Magnetic moments of Fe4B3C3O15 (R3)

The starting structure is that of Al4B6O15 (R3), with Al replaced by Fe, and the B on one of its sites replaced by C.

Method
VASP relaxed the atoms and the lattice in PBE+U, with PBE PAW potentials (B, C, O, Fe_pv), a 520 eV cutoff, Gaussian smearing of 0.05 eV, U = 5.3 eV on Fe d and 4×4×4 k-points along the computed cell's own vectors. r2SCAN was run once at that geometry, with no U, from the same starting spins. The spins are collinear and spin–orbit coupling is left out, so no moment has an orbital part. An atom's moment is the part within a sphere round it, so the atoms' moments needn't add up to the cell's. In a test, such moments on V to Ni lay typically 0.2 to 0.4 μB from measured ordered moments. In a test, a search of spin orders like the one below ended with antiparallel spins for three in four known antiferromagnets, and with parallel ones for seven in eight ferromagnets.

Computing times, on virtual CPUs of a shared server
Method | k-points | Work | Runs | Total CPU time
PBE+U (VASP) | 4×4×4 | 1 cell of 25 atoms, relaxed | 17 | 17 h
r2SCAN (VASP) | 4×4×4 | 1 cell of 25 atoms, fixed geometry | 1 | 20 h
A total includes any relaxation, mostly from another method's geometry, and further runs for band edges, spin states, other properties or references, whose cells and meshes can differ.

The PBE+U formation energy is against the pure elements, each relaxed by the same method but with no U on Fe. It includes the fitted corrections of Wang et al. (2021) that the Materials Project uses: −0.687 eV for each O and −2.256 eV for each Fe. In a test on known compounds, such values lay typically 0.05 eV per atom from measured enthalpies, and over 0.18 in one case of ten. It doesn't show whether the crystal is stable against other compounds.

Structure
The crystal is trigonal (R3). Its 25-atom cell in extended XYZ format, in Å:
25
Lattice="6.637 3.8319 2.1283 -6.637 3.8319 2.1283 0 -7.6638 2.1283" pbc="T T T"
B -0.379 2.089 4.451
B -1.62 -1.373 4.451
B 1.999 -0.717 4.451
C 0.465 2.288 2.136
C -2.214 -0.741 2.136
C 1.749 -1.547 2.136
O -2.881 -1.214 4.936
O 1.765 -0.546 3.028
O -1.355 -1.256 3.028
O -0.41 1.801 3.028
O 0.389 3.102 4.936
O -0.513 -1.577 5.238
O -1.109 1.233 5.238
O 0.994 -1.388 1.096
O -1.699 -0.167 1.096
O 0.705 1.555 1.096
O 1.043 3.396 2.25
O 2.42 -2.602 2.25
O -3.463 -0.795 2.25
O 1.622 0.344 5.238
O 2.492 -1.888 4.936
Fe -4.585 -1.478 3.856
Fe 3.572 -3.232 3.856
Fe 1.013 4.71 3.856
Fe 0 0 6.383

Spin moments in μB, in the same order of atoms:
PBE+U: 0.00 0.00 0.00 0.00 0.00 0.00 −0.04 0.00 0.00 0.00 0.01 0.11 0.07 0.07 0.04 0.04 0.02 −0.01 −0.01 0.07 0.00 −3.75 −3.75 3.76 4.33
r2SCAN: 0.00 0.00 0.00 0.00 0.01 0.01 −0.09 0.00 0.00 0.00 0.02 0.12 0.04 0.08 0.02 0.03 0.04 −0.04 −0.03 0.04 −0.01 −3.71 −3.71 3.76 4.03

Results
Property | Method and value
Net spin moment of the 25-atom cell | PBE+U gives 1.00 μB, r2SCAN gives 0.63 μB
Formation energy | PBE+U gives −2.028 eV/atom
Volume | PBE+U gives 12.99 Å³ per atom

In PBE+U the state given has antiparallel spins that don't cancel, and a gap at the computed k-points. Its spins started with sizes of 5 μB on Fe. The crystal was first relaxed from a start with parallel spins, and two other patterns of signs were then tried at that geometry. The lower lay 8 meV per atom of Fe below the first state, so it was relaxed in its turn and is the one given. The first had parallel spins, with a net moment of 17.00 μB for this cell. So small a difference leaves the true order open. The relaxation kept the symmetry of the atoms and their starting spins. Any distortions of under 0.02 Å were then averaged out.